Relaxed structures: Ge7Si3

In Ge7Si3, every Ge atom was replaced by C, Sn or Pb. Each began in the structure of Ge7Si3, and the atoms and the lattice relaxed within its symmetry.

C7Si3 (R3m), relaxed in PBEsol (VASP):
{"group": "R3m", "cell": {"a": 2.876, "c": 36.129}, "sites": [["C", "3a", 0, 0, 0.1557], ["C", "3a", 0, 0, 0.1974], ["C", "3a", 0, 0, 0.5453], ["C", "3a", 0, 0, 0.5878], ["C", "3a", 0, 0, 0.7654], ["C", "3a", 0, 0, 0.8078], ["C", "3a", 0, 0, 0.9925], ["Si", "3a", 0, 0, 0.3454], ["Si", "3a", 0, 0, 0.4117], ["Si", "3a", 0, 0, 0.9409]]}
